Relaxed structures: InBP2

In InBP2, one P atom in 14 (4-fold site) was replaced by S or Te. All runs used one cell of 28 atoms, in which the atoms and the lattice relaxed.

S substituting for P (4-fold site) in InBP2 (R3m), 1 in 14, relaxed in r2SCAN (VASP):
{"group": "R3", "cell": {"a": 9.599, "c": 19.009}, "sites": [["B", "3a", 0, 0, 0.6451], ["B", "9b", 0.0489, 0.2376, 0.3059], ["B", "9b", 0.1429, 0.7157, 0.6395], ["In", "3a", 0, 0, 0.1382], ["In", "9b", 0.054, 0.2399, 0.8058], ["In", "9b", 0.1423, 0.7138, 0.1368], ["P", "3a", 0, 0, 0.0043], ["P", "9b", 0.0479, 0.2386, 0.6732], ["P", "9b", 0.0505, 0.2408, 0.2037], ["P", "9b", 0.1442, 0.7139, 0.0037], ["P", "9b", 0.1452, 0.7213, 0.5376], ["S", "3a", 0, 0, 0.5441]]}

S substituting for P (4-fold site) in InBP2 (R3m), 1 in 14, relaxed in PBEsol (GPAW):
{"group": "R3", "cell": {"a": 9.48, "c": 19.026}, "sites": [["B", "3a", 0, 0, 0.6478], ["B", "9b", 0.0491, 0.238, 0.3061], ["B", "9b", 0.1427, 0.7159, 0.6396], ["In", "3a", 0, 0, 0.1369], ["In", "9b", 0.0573, 0.2422, 0.8054], ["In", "9b", 0.1463, 0.7122, 0.1356], ["P", "3a", 0, 0, 0.0032], ["P", "9b", 0.048, 0.2394, 0.6736], ["P", "9b", 0.0534, 0.2419, 0.204], ["P", "9b", 0.1438, 0.7141, 0.0027], ["P", "9b", 0.1461, 0.7241, 0.5377], ["S", "3a", 0, 0, 0.548]]}

Te substituting for P (4-fold site) in InBP2 (R3m), 1 in 14, relaxed in r2SCAN (VASP):
{"group": "R3", "cell": {"a": 9.746, "c": 19.123}, "sites": [["B", "3a", 0, 0, 0.0817], ["B", "9b", 0.0527, 0.2408, 0.7346], ["B", "9b", 0.1388, 0.7105, 0.0677], ["In", "3a", 0, 0, 0.5685], ["In", "9b", 0.0441, 0.2367, 0.2361], ["In", "9b", 0.1205, 0.7206, 0.5615], ["P", "3a", 0, 0, 0.4339], ["P", "9b", 0.0454, 0.2371, 0.6332], ["P", "9b", 0.0472, 0.2365, 0.1035], ["P", "9b", 0.1427, 0.7124, 0.9664], ["P", "9b", 0.143, 0.7157, 0.4311], ["Te", "3a", 0, 0, 0.9633]]}

Te substituting for P (4-fold site) in InBP2 (R3m), 1 in 14, relaxed in PBEsol (GPAW):
{"group": "R3", "cell": {"a": 9.608, "c": 19.141}, "sites": [["B", "3a", 0, 0, 0.3471], ["B", "9b", 0.0455, 0.8071, 0.027], ["B", "9b", 0.1442, 0.4264, 0.36], ["In", "3a", 0, 0, 0.8612], ["In", "9b", 0.0553, 0.7872, 0.5344], ["In", "9b", 0.1417, 0.4304, 0.8603], ["P", "3a", 0, 0, 0.9952], ["P", "9b", 0.0466, 0.8095, 0.128], ["P", "9b", 0.0494, 0.81, 0.6644], ["P", "9b", 0.1408, 0.4301, 0.461], ["P", "9b", 0.1433, 0.429, 0.9921], ["Te", "3a", 0, 0, 0.4646]]}
